Relaxed structures: Mg3Rh3Bi

In Mg3Rh3Bi, one Bi atom in 4 was replaced by Ge, As or Au. All runs used one cell of 28 atoms, in which the atoms and the lattice relaxed.

Mg3Rh3Bi (R-3m), relaxed in r2SCAN:
{"group": "R-3m", "cell": {"a": 8.908, "c": 5.407}, "sites": [["Bi", "3b", 0, 0, 0.5], ["Mg", "9d", 0, 0.5, 0.5], ["Rh", "9e", 0, 0.5, 0]]}

Mg3Rh3Bi (R-3m), relaxed in PBEsol:
{"group": "R-3m", "cell": {"a": 8.869, "c": 5.402}, "sites": [["Bi", "3b", 0, 0, 0.5], ["Mg", "9d", 0, 0.5, 0.5], ["Rh", "9e", 0, 0.5, 0]]}

Mg3Rh3Bi (R-3m), relaxed in HSE06:
{"group": "R-3m", "cell": {"a": 8.865, "c": 5.407}, "sites": [["Bi", "3b", 0, 0, 0.5], ["Mg", "9d", 0, 0.5, 0.5], ["Rh", "9e", 0, 0.5, 0]]}

Mg3Rh3Bi (R-3m), relaxed in HISS:
{"group": "R-3m", "cell": {"a": 8.838, "c": 5.392}, "sites": [["Bi", "3b", 0, 0, 0.5], ["Mg", "9d", 0, 0.5, 0.5], ["Rh", "9e", 0, 0.5, 0]]}

Ge substituting for Bi in Mg3Rh3Bi (R-3m), 1 in 4, relaxed in r2SCAN:
{"group": "R-3m", "cell": {"a": 8.795, "c": 21.632}, "sites": [["Bi", "3a", 0, 0, 0], ["Bi", "6c", 0, 0, 0.2466], ["Ge", "3b", 0, 0, 0.5], ["Mg", "9d", 0, 0.5, 0.5], ["Mg", "9e", 0, 0.5, 0], ["Mg", "18h", 0.0091, 0.5046, 0.2505], ["Rh", "18h", 0.0004, 0.5002, 0.3756], ["Rh", "18h", 0.0131, 0.5066, 0.127]]}

Ge substituting for Bi in Mg3Rh3Bi (R-3m), 1 in 4, relaxed in PBEsol:
{"group": "R-3m", "cell": {"a": 8.759, "c": 21.616}, "sites": [["Bi", "3a", 0, 0, 0], ["Bi", "6c", 0, 0, 0.2465], ["Ge", "3b", 0, 0, 0.5], ["Mg", "9d", 0, 0.5, 0.5], ["Mg", "9e", 0, 0.5, 0], ["Mg", "18h", 0.0085, 0.5043, 0.2507], ["Rh", "18h", 0.0004, 0.5002, 0.3756], ["Rh", "18h", 0.0132, 0.5066, 0.1272]]}

Ge substituting for Bi in Mg3Rh3Bi (R-3m), 1 in 4, relaxed in HSE06:
{"group": "R-3m", "cell": {"a": 8.756, "c": 21.625}, "sites": [["Bi", "3a", 0, 0, 0], ["Bi", "6c", 0, 0, 0.2469], ["Ge", "3b", 0, 0, 0.5], ["Mg", "9d", 0, 0.5, 0.5], ["Mg", "9e", 0, 0.5, 0], ["Mg", "18h", 0.0089, 0.5044, 0.2503], ["Rh", "18h", 0.0002, 0.5001, 0.3755], ["Rh", "18h", 0.0122, 0.5061, 0.1268]]}

Ge substituting for Bi in Mg3Rh3Bi (R-3m), 1 in 4, relaxed in HISS:
{"group": "R-3m", "cell": {"a": 8.728, "c": 21.562}, "sites": [["Bi", "3a", 0, 0, 0], ["Bi", "6c", 0, 0, 0.2469], ["Ge", "3b", 0, 0, 0.5], ["Mg", "9d", 0, 0.5, 0.5], ["Mg", "9e", 0, 0.5, 0], ["Mg", "18h", 0.0089, 0.5045, 0.2501], ["Rh", "18h", 0.0002, 0.5001, 0.3755], ["Rh", "18h", 0.012, 0.506, 0.1267]]}

As substituting for Bi in Mg3Rh3Bi (R-3m), 1 in 4, relaxed in r2SCAN:
{"group": "R-3m", "cell": {"a": 8.794, "c": 21.676}, "sites": [["As", "3b", 0, 0, 0.5], ["Bi", "3a", 0, 0, 0], ["Bi", "6c", 0, 0, 0.2461], ["Mg", "9d", 0, 0.5, 0.5], ["Mg", "9e", 0, 0.5, 0], ["Mg", "18h", 0.0058, 0.5029, 0.2508], ["Rh", "18h", 0.0009, 0.5005, 0.3757], ["Rh", "18h", 0.0149, 0.5075, 0.1271]]}

As substituting for Bi in Mg3Rh3Bi (R-3m), 1 in 4, relaxed in PBEsol:
{"group": "R-3m", "cell": {"a": 8.756, "c": 21.663}, "sites": [["As", "3b", 0, 0, 0.5], ["Bi", "3a", 0, 0, 0], ["Bi", "6c", 0, 0, 0.2459], ["Mg", "9d", 0, 0.5, 0.5], ["Mg", "9e", 0, 0.5, 0], ["Mg", "18h", 0.0055, 0.5027, 0.2509], ["Rh", "18h", 0.001, 0.5005, 0.3758], ["Rh", "18h", 0.0154, 0.5077, 0.1272]]}

As substituting for Bi in Mg3Rh3Bi (R-3m), 1 in 4, relaxed in HSE06:
{"group": "R-3m", "cell": {"a": 8.75, "c": 21.682}, "sites": [["As", "3b", 0, 0, 0.5], ["Bi", "3a", 0, 0, 0], ["Bi", "6c", 0, 0, 0.2463], ["Mg", "9d", 0, 0.5, 0.5], ["Mg", "9e", 0, 0.5, 0], ["Mg", "18h", 0.006, 0.503, 0.2506], ["Rh", "18h", 0.0008, 0.5004, 0.3757], ["Rh", "18h", 0.0147, 0.5073, 0.127]]}

As substituting for Bi in Mg3Rh3Bi (R-3m), 1 in 4, relaxed in HISS:
{"group": "R-3m", "cell": {"a": 8.721, "c": 21.627}, "sites": [["As", "3b", 0, 0, 0.5], ["Bi", "3a", 0, 0, 0], ["Bi", "6c", 0, 0, 0.2463], ["Mg", "9d", 0, 0.5, 0.5], ["Mg", "9e", 0, 0.5, 0], ["Mg", "18h", 0.0061, 0.503, 0.2506], ["Rh", "18h", 0.0007, 0.5003, 0.3757], ["Rh", "18h", 0.0145, 0.5073, 0.1269]]}

Au substituting for Bi in Mg3Rh3Bi (R-3m), 1 in 4, relaxed in r2SCAN:
{"group": "R-3m", "cell": {"a": 8.863, "c": 21.487}, "sites": [["Au", "3b", 0, 0, 0.5], ["Bi", "3a", 0, 0, 0], ["Bi", "6c", 0, 0, 0.2508], ["Mg", "9d", 0, 0.5, 0.5], ["Mg", "9e", 0, 0.5, 0], ["Mg", "18h", 0.0223, 0.5111, 0.2486], ["Rh", "18h", 0.0022, 0.5011, 0.6256], ["Rh", "18h", 0.0054, 0.5027, 0.8748]]}

Au substituting for Bi in Mg3Rh3Bi (R-3m), 1 in 4, relaxed in PBEsol:
{"group": "R-3m", "cell": {"a": 8.823, "c": 21.468}, "sites": [["Au", "3b", 0, 0, 0.5], ["Bi", "3a", 0, 0, 0], ["Bi", "6c", 0, 0, 0.2507], ["Mg", "9d", 0, 0.5, 0.5], ["Mg", "9e", 0, 0.5, 0], ["Mg", "18h", 0.0225, 0.5113, 0.2489], ["Rh", "18h", 0.0023, 0.5011, 0.6255], ["Rh", "18h", 0.0051, 0.5026, 0.8747]]}

Au substituting for Bi in Mg3Rh3Bi (R-3m), 1 in 4, relaxed in HSE06:
{"group": "R-3m", "cell": {"a": 8.832, "c": 21.478}, "sites": [["Au", "3b", 0, 0, 0.5], ["Bi", "3a", 0, 0, 0], ["Bi", "6c", 0, 0, 0.2516], ["Mg", "9d", 0, 0.5, 0.5], ["Mg", "9e", 0, 0.5, 0], ["Mg", "18h", 0.0229, 0.5114, 0.2482], ["Rh", "18h", 0.0025, 0.5012, 0.6258], ["Rh", "18h", 0.0078, 0.5039, 0.8753]]}

Au substituting for Bi in Mg3Rh3Bi (R-3m), 1 in 4, relaxed in HISS:
{"group": "R-3m", "cell": {"a": 8.808, "c": 21.42}, "sites": [["Au", "3b", 0, 0, 0.5], ["Bi", "3a", 0, 0, 0], ["Bi", "6c", 0, 0, 0.252], ["Mg", "9d", 0, 0.5, 0.5], ["Mg", "9e", 0, 0.5, 0], ["Mg", "18h", 0.0228, 0.5114, 0.2479], ["Rh", "18h", 0.0025, 0.5012, 0.6259], ["Rh", "18h", 0.0086, 0.5043, 0.8754]]}
